Relaxed structures: LaGaO3

Biaxial strain was applied to LaGaO3 in the (0001) plane. Positive strain is tensile. The atoms and the rest of the lattice relaxed, so that the only stress is the imposed one.

LaGaO3 (R-3c), relaxed in AM05 (VASP):
{"group": "R-3c", "cell": {"a": 5.528, "c": 13.291}, "sites": [["Ga", "6b", 0, 0, 0], ["La", "6a", 0, 0, 0.25], ["O", "18e", 0, 0.4332, 0.25]]}

LaGaO3 (R-3c), relaxed in WC (SIESTA):
{"group": "R-3c", "cell": {"a": 5.552, "c": 13.32}, "sites": [["Ga", "6b", 0, 0, 0], ["La", "6a", 0, 0, 0.25], ["O", "18e", 0, 0.4351, 0.25]]}

LaGaO3 (R-3c), +1.2% biaxial strain in the (0001) plane, relaxed in r2SCAN (our DFT code):
{"group": "R-3c", "cell": {"a": 5.597, "c": 13.251}, "sites": [["Ga", "6b", 0, 0, 0], ["La", "6a", 0, 0, 0.25], ["O", "18e", 0, 0.436, 0.25]]}

LaGaO3 (R-3c), +1.2% biaxial strain in the (0001) plane, relaxed in PBEsol (our DFT code):
{"group": "R-3c", "cell": {"a": 5.589, "c": 13.168}, "sites": [["Ga", "6b", 0, 0, 0], ["La", "6a", 0, 0, 0.25], ["O", "18e", 0, 0.4316, 0.25]]}

LaGaO3 (R-3c), +1.2% biaxial strain in the (0001) plane, relaxed in WC (SIESTA):
{"group": "R-3c", "cell": {"a": 5.619, "c": 13.216}, "sites": [["Ga", "6b", 0, 0, 0], ["La", "6a", 0, 0, 0.25], ["O", "18e", 0, 0.4321, 0.25]]}

LaGaO3 (R-3c), +2.4% biaxial strain in the (0001) plane, relaxed in r2SCAN (our DFT code):
{"group": "R-3c", "cell": {"a": 5.664, "c": 13.158}, "sites": [["Ga", "6b", 0, 0, 0], ["La", "6a", 0, 0, 0.25], ["O", "18e", 0, 0.4333, 0.25]]}

LaGaO3 (R-3c), +2.4% biaxial strain in the (0001) plane, relaxed in PBEsol (our DFT code):
{"group": "R-3c", "cell": {"a": 5.655, "c": 13.068}, "sites": [["Ga", "6b", 0, 0, 0], ["La", "6a", 0, 0, 0.25], ["O", "18e", 0, 0.4289, 0.25]]}

LaGaO3 (R-3c), +2.4% biaxial strain in the (0001) plane, relaxed in WC (SIESTA):
{"group": "R-3c", "cell": {"a": 5.686, "c": 13.122}, "sites": [["Ga", "6b", 0, 0, 0], ["La", "6a", 0, 0, 0.25], ["O", "18e", 0, 0.429, 0.25]]}

LaGaO3 (R-3c), +3.6% biaxial strain in the (0001) plane, relaxed in r2SCAN (our DFT code):
{"group": "R-3c", "cell": {"a": 5.73, "c": 13.069}, "sites": [["Ga", "6b", 0, 0, 0], ["La", "6a", 0, 0, 0.25], ["O", "18e", 0, 0.4307, 0.25]]}

LaGaO3 (R-3c), +3.6% biaxial strain in the (0001) plane, relaxed in PBEsol (our DFT code):
{"group": "R-3c", "cell": {"a": 5.721, "c": 12.978}, "sites": [["Ga", "6b", 0, 0, 0], ["La", "6a", 0, 0, 0.25], ["O", "18e", 0, 0.4262, 0.25]]}

LaGaO3 (R-3c), +3.6% biaxial strain in the (0001) plane, relaxed in AM05 (VASP):
{"group": "R-3c", "cell": {"a": 5.727, "c": 13.001}, "sites": [["Ga", "6b", 0, 0, 0], ["La", "6a", 0, 0, 0.25], ["O", "18e", 0, 0.4249, 0.25]]}

LaGaO3 (R-3c), +3.6% biaxial strain in the (0001) plane, relaxed in WC (SIESTA):
{"group": "R-3c", "cell": {"a": 5.752, "c": 13.029}, "sites": [["Ga", "6b", 0, 0, 0], ["La", "6a", 0, 0, 0.25], ["O", "18e", 0, 0.4261, 0.25]]}

LaGaO3 (R-3c), +3.6% biaxial strain in the (0001) plane, other dimensions held, relaxed in r2SCAN (our DFT code):
{"group": "R-3c", "cell": {"a": 5.73, "c": 13.35}, "sites": [["Ga", "6b", 0, 0, 0], ["La", "6a", 0, 0, 0.25], ["O", "18e", 0, 0.4304, 0.25]]}

LaGaO3 (R-3c), +3.6% biaxial strain in the (0001) plane, other dimensions held, relaxed in PBEsol (our DFT code):
{"group": "R-3c", "cell": {"a": 5.721, "c": 13.273}, "sites": [["Ga", "6b", 0, 0, 0], ["La", "6a", 0, 0, 0.25], ["O", "18e", 0, 0.4259, 0.25]]}

LaGaO3 (R-3c), +3.6% biaxial strain in the (0001) plane, other dimensions held, relaxed in WC (SIESTA):
{"group": "R-3c", "cell": {"a": 5.752, "c": 13.32}, "sites": [["Ga", "6b", 0, 0, 0], ["La", "6a", 0, 0, 0.25], ["O", "18e", 0, 0.4261, 0.25]]}
